Relaxed structures: ZnO

In ZnO, a fraction x of the Zn atoms was replaced by Mg. Every composition used one cell of 8 atoms with 4 of these sites, and the atoms and the lattice relaxed.

MgZnO2 (Cmmm), relaxed in PBE (VASP):
{"group": "Cmmm", "cell": {"a": 7.881, "b": 7.887, "c": 3.302}, "sites": [["Mg", "4j", 0, 0.1815, 0.5], ["O", "4h", 0.1803, 0, 0.5], ["O", "4i", 0, 0.3148, 0], ["Zn", "4g", 0.1802, 0.5, 0]]}

Mg3ZnO4 (Amm2), relaxed in PBE (VASP):
{"group": "Amm2", "cell": {"a": 3.295, "b": 7.888, "c": 7.856}, "sites": [["Mg", "2a", 0, 0, 0.6784], ["Mg", "4e", 0.5, 0.1799, 0.9984], ["O", "2b", 0.5, 0, 0.1811], ["O", "2b", 0.5, 0, 0.8167], ["O", "4d", 0, 0.1849, 0.5031], ["Zn", "2a", 0, 0, 0.3209]]}
